Relaxed structures: K2GeBr6

The crystal structure of K2GeBr6 was changed from P4/mnc to Fm-3m or P21/c. The composition was held, and the atoms and the lattice relaxed within each structure's symmetry.

K2GeBr6 (P4/mnc), relaxed in PBE (Quantum ESPRESSO):
{"group": "P4/mnc", "cell": {"a": 7.347, "c": 11.005}, "sites": [["Br", "4e", 0, 0, 0.2305], ["Br", "8h", 0.1949, 0.718, 0], ["Ge", "2a", 0, 0, 0], ["K", "4d", 0, 0.5, 0.25]]}

K2GeBr6 (P4/mnc), relaxed in PBE+D3(BJ) (VASP):
{"group": "P4/mnc", "cell": {"a": 7.105, "c": 10.822}, "sites": [["Br", "4e", 0, 0, 0.2341], ["Br", "8h", 0.2026, 0.7114, 0], ["Ge", "2a", 0, 0, 0], ["K", "4d", 0, 0.5, 0.25]]}

K2GeBr6 (Fm-3m), unstable to distortion according to a learned potential, relaxed in PBE (Quantum ESPRESSO):
{"group": "Fm-3m", "cell": {"a": 10.589}, "sites": [["Br", "24e", 0, 0, 0.2377], ["Ge", "4a", 0, 0, 0], ["K", "8c", 0.25, 0.25, 0.25]]}

K2GeBr6 (P21/c), relaxed in PBE (Quantum ESPRESSO):
{"group": "P2_1/c", "cell": {"a": 7.479, "b": 7.651, "c": 12.901, "beta": 125.1}, "sites": [["Br", "4e", 0.174, 0.0018, 0.235], ["Br", "4e", 0.2194, 0.7305, 0.0265], ["Br", "4e", 0.3043, 0.1927, 0.0335], ["Ge", "2a", 0, 0, 0], ["K", "4e", 0.2656, 0.0576, 0.7505]]}

K2GeBr6 (P21/c), relaxed in PBE+D3(BJ) (VASP):
{"group": "P2_1/c", "cell": {"a": 7.25, "b": 7.24, "c": 12.678, "beta": 124.4}, "sites": [["Br", "4e", 0.1934, 0.5038, 0.7387], ["Br", "4e", 0.2245, 0.723, 0.0174], ["Br", "4e", 0.299, 0.2092, 0.0244], ["Ge", "2a", 0, 0, 0], ["K", "4e", 0.2615, 0.0341, 0.7515]]}
